Orthorhombic GdWC2 from first principles

The starting structure is Materials Project mp-1212572.

Method
VASP relaxed the atoms and the lattice in PBE+U, with PBE PAW potentials (C, Gd, W_sv), a 520 eV cutoff, Gaussian smearing of 0.1 eV, U = 6 eV on Gd f and 5×8×3 k-points along the computed cell's own vectors. The spins are collinear and spin–orbit coupling is left out, so no moment has an orbital part. An atom's moment is the part within a sphere round it, so the atoms' moments needn't add up to the cell's. In a test, a search of spin orders like the one below ended with antiparallel spins for three in four known antiferromagnets, and with parallel ones for seven in eight ferromagnets.

Computing times, on virtual CPUs of a shared Intel Xeon server
Method | k-points | Work | Runs | Total CPU time
PBE+U (VASP) | 5×8×3 | 1 cell of 16 atoms, relaxed | 6 | 7.7 h
A total includes any relaxation, mostly from another method's geometry, and further runs for band edges, spin states, other properties or references, whose cells and meshes can differ.

The PBE+U formation energy is against the pure elements, each relaxed by the same method, and has no fitted corrections. In a test on known compounds, such values lay typically 0.05 eV per atom from measured enthalpies, and over 0.18 in one case of ten. It doesn't show whether the crystal is stable against other compounds.

Structure
The crystal is orthorhombic (Pnma). Its 16-atom cell in POSCAR format:
GdWC2
1.0
5.7744 0 0
0 3.4282 0
0 0 10.8531
C Gd W
8 4 4
Direct
0.1607 0.25 0.7476
0.8393 0.75 0.2524
0.3393 0.75 0.2476
0.6607 0.25 0.7524
0.2165 0.25 0.0186
0.7835 0.75 0.9814
0.2835 0.75 0.5186
0.7165 0.25 0.4814
0.0856 0.25 0.3626
0.9144 0.75 0.6374
0.4144 0.75 0.8626
0.5856 0.25 0.1374
0.4059 0.25 0.6106
0.5941 0.75 0.3894
0.0941 0.75 0.1106
0.9059 0.25 0.8894

Spin moments in μB, in the same order of atoms:
PBE+U: 0.00 0.00 0.00 0.00 −0.01 0.01 −0.01 0.01 6.88 −6.88 6.88 −6.88 0.00 0.00 0.00 0.00

Results
Property | Method and value
Net spin moment of the 16-atom cell | PBE+U gives 0.00 μB
Formation energy | PBE+U gives −0.210 eV/atom
Volume | PBE+U gives 13.43 Å³ per atom

In PBE+U the state given has antiparallel spins that cancel, and no gap or one of under 0.1 eV. Its spins started with sizes of 7 μB on Gd. The crystal was first relaxed from a start with parallel spins, and two other patterns of signs were then tried at that geometry. The lower lay 5 meV per atom of Gd below the first state, so it was relaxed in its turn and is the one given. The first had parallel spins, with a net moment of 28.12 μB for this cell. So small a difference leaves the true order open. The relaxation kept the symmetry of the atoms and their starting spins. Any distortions of under 0.02 Å were then averaged out.